Relaxed structures: Pt2GeSi

Biaxial strain was applied to Pt2GeSi in the (010) plane. Positive strain is tensile. Indices refer to the conventional cell of the ordered crystal (P21/m). The atoms and the rest of the lattice relaxed, so that the only stress is the imposed one.

Pt2GeSi (P21/m), +0.5% biaxial strain in the (010) plane, relaxed in PBE (VASP):
{"group": "P2_1/m", "cell": {"a": 5.762, "b": 3.655, "c": 6.164, "beta": 90.31}, "sites": [["Ge", "2e", 0.315, 0.75, 0.9147], ["Pt", "2e", 0.0077, 0.75, 0.2106], ["Pt", "2e", 0.4996, 0.25, 0.6821], ["Si", "2e", 0.1856, 0.25, 0.4196]]}

Pt2GeSi (P21/m), +1% biaxial strain in the (010) plane, relaxed in PBE (VASP):
{"group": "P2_1/m", "cell": {"a": 5.791, "b": 3.635, "c": 6.195, "beta": 90.31}, "sites": [["Ge", "2e", 0.3144, 0.75, 0.9159], ["Pt", "2e", 0.0084, 0.75, 0.2114], ["Pt", "2e", 0.4993, 0.25, 0.6823], ["Si", "2e", 0.1864, 0.25, 0.4209]]}

Pt2GeSi (P21/m), +1.5% biaxial strain in the (010) plane, relaxed in PBE (VASP):
{"group": "P2_1/m", "cell": {"a": 5.819, "b": 3.615, "c": 6.225, "beta": 90.31}, "sites": [["Ge", "2e", 0.3138, 0.75, 0.9171], ["Pt", "2e", 0.0091, 0.75, 0.2124], ["Pt", "2e", 0.499, 0.25, 0.6825], ["Si", "2e", 0.1872, 0.25, 0.4222]]}

Pt2GeSi (P21/m), +1.5% biaxial strain in the (010) plane, other dimensions held, relaxed in PBE (VASP):
{"group": "P2_1/m", "cell": {"a": 5.819, "b": 3.676, "c": 6.225, "beta": 90.31}, "sites": [["Ge", "2e", 0.3132, 0.75, 0.9147], ["Pt", "2e", 0.0113, 0.75, 0.2137], ["Pt", "2e", 0.4966, 0.25, 0.6825], ["Si", "2e", 0.1874, 0.25, 0.4202]]}
